Magnetic moments of Zr9V3ReSi (P63/mmc)

The starting structure is that of Hf9Re4Ge (P63/mmc), with the Re on one of its sites replaced by V, Hf replaced by Zr, and Ge replaced by Si.

Method
VASP relaxed the atoms and the lattice in PBE, with PBE PAW potentials (Si, V_pv, Zr_sv, Re), a 520 eV cutoff, Gaussian smearing of 0.1 eV and 4×4×3 k-points along the computed cell's own vectors. The spins are collinear and spin–orbit coupling is left out, so no moment has an orbital part. An atom's moment is the part within a sphere round it, so the atoms' moments needn't add up to the cell's.

Computing times, on virtual CPUs of a shared server
Method | k-points | Work | Runs | Total CPU time
PBE (VASP) | 4×4×3 | 1 cell of 28 atoms, relaxed | 4 | 5.7 h
A total includes any relaxation, mostly from another method's geometry, and further runs for band edges, spin states, other properties or references, whose cells and meshes can differ.

The PBE formation energy is against the pure elements, each relaxed by the same method, and has no fitted corrections. In a test on known compounds, such values lay typically 0.05 eV per atom from measured enthalpies, and over 0.18 in one case of ten. It doesn't show whether the crystal is stable against other compounds.

Structure
The crystal is hexagonal, P63/mmc (No. 194), with a = 8.653 Å, c = 8.643 Å. These and the sites are of the conventional cell, and the computed one has 28 atoms.

Element | Site | Position | Spin moment in PBE (μB)
Si | 2c | 1/3, 2/3, 1/4 | 0.00
V | 6h | 0.2096, 0.1048, 1/4 | 0.00
Zr | 12k | 0.1957, 0.3914, 0.0470 | 0.00
Zr | 6h | 0.5367, 0.0735, 1/4 | 0.00
Re | 2a | 0, 0, 0 | 0.00

Results
Net spin moment of the 28-atom cell: PBE gives 0.00 μB
Formation energy: PBE gives −0.192 eV/atom
Volume: PBE gives 20.02 Å³ per atom

In PBE the state given has no atom with a moment of 0.1 μB or more, and no gap or one of under 0.1 eV. Its spins started with sizes of 2.5 μB on V. The crystal was first relaxed from a start with parallel spins, and two other patterns of signs were then tried at that geometry. Both ended with much the same moments as the first. An order that wasn't tried may lie lower. The relaxation kept the symmetry of the atoms and their starting spins. Any distortions of under 0.02 Å were then averaged out.